Relaxed structures: Ba2SrPd

Films of Ba2SrPd with (010) faces were cut to different thicknesses. Each has the bulk's composition, and bare surfaces. Indices refer to the conventional cell of the ordered crystal (Immm). The in-plane lattice was held at the bulk's, and all atoms relaxed.

Ba2SrPd (Immm), relaxed in PBEsol:
{"group": "Immm", "cell": {"a": 4.511, "b": 6.061, "c": 13.278}, "sites": [["Ba", "4i", 0, 0, 0.3426], ["Pd", "2d", 0, 0.5, 0], ["Sr", "2a", 0, 0, 0]]}

The (010) surface of Ba2SrPd (Immm), 6.1 Å film, relaxed in r2SCAN:
8
Lattice="13.734 0 0 0 4.6322 0 0 0 16.0305" pbc="T T F"
Ba 2.103 2.316 6.426
Ba 11.631 2.316 6.426
Sr 6.867 2.316 6.543
Pd 0 0 6.578
Sr 0 0 9.487
Pd 6.867 2.316 9.452
Ba 4.764 0 9.604
Ba 8.97 0 9.604

The (010) surface of Ba2SrPd (Immm), 6.1 Å film, relaxed in PBEsol:
8
Lattice="13.2783 0 0 0 4.5109 0 0 0 16.0305" pbc="T T F"
Ba 2.07 2.255 6.448
Ba 11.208 2.255 6.448
Pd 0 0 6.598
Sr 6.639 2.255 6.571
Pd 6.639 2.255 9.433
Sr 0 0 9.459
Ba 4.569 0 9.583
Ba 8.709 0 9.583

The (010) surface of Ba2SrPd (Immm), 9.1 Å film, relaxed in r2SCAN:
12
Lattice="13.734 0 0 0 4.6322 0 0 0 19.061" pbc="T T F"
Ba 2.083 2.316 6.378
Ba 11.651 2.316 6.378
Pd 0 0 6.523
Sr 6.867 2.316 6.517
Sr 0 0 9.531
Ba 4.721 0 9.531
Ba 9.013 0 9.531
Pd 6.867 2.316 9.531
Pd 0 0 12.538
Sr 6.867 2.316 12.544
Ba 2.083 2.316 12.683
Ba 11.651 2.316 12.683

The (010) surface of Ba2SrPd (Immm), 9.1 Å film, relaxed in PBEsol:
12
Lattice="13.2783 0 0 0 4.5109 0 0 0 19.061" pbc="T T F"
Ba 2.053 2.255 6.43
Ba 11.226 2.255 6.43
Pd 0 0 6.569
Sr 6.639 2.255 6.576
Sr 0 0 9.531
Ba 4.524 0 9.531
Ba 8.754 0 9.531
Pd 6.639 2.255 9.531
Pd 0 0 12.492
Sr 6.639 2.255 12.485
Ba 2.053 2.255 12.631
Ba 11.226 2.255 12.631

The (010) surface of Ba2SrPd (Immm), 12.1 Å film, relaxed in r2SCAN:
16
Lattice="13.734 0 0 0 4.6322 0 0 0 22.0915" pbc="T T F"
Ba 2.094 2.316 6.376
Ba 11.64 2.316 6.376
Pd 0 0 6.51
Sr 6.867 2.316 6.487
Sr 0 0 9.505
Ba 4.738 0 9.505
Ba 8.996 0 9.505
Pd 6.867 2.316 9.472
Pd 0 0 12.62
Ba 2.129 2.316 12.586
Sr 6.867 2.316 12.587
Ba 11.605 2.316 12.586
Sr 0 0 15.604
Pd 6.867 2.316 15.581
Ba 4.773 0 15.715
Ba 8.961 0 15.715

The (010) surface of Ba2SrPd (Immm), 12.1 Å film, relaxed in PBEsol:
16
Lattice="13.2783 0 0 0 4.5109 0 0 0 22.0915" pbc="T T F"
Ba 2.058 2.255 6.452
Ba 11.22 2.255 6.452
Pd 0 0 6.594
Sr 6.639 2.255 6.554
Sr 0 0 9.548
Ba 4.543 0 9.517
Ba 8.735 0 9.517
Pd 6.639 2.255 9.482
Sr 6.639 2.255 12.544
Pd 0 0 12.61
Ba 2.096 2.255 12.574
Ba 11.182 2.255 12.574
Sr 0 0 15.538
Pd 6.639 2.255 15.497
Ba 4.581 0 15.639
Ba 8.697 0 15.639
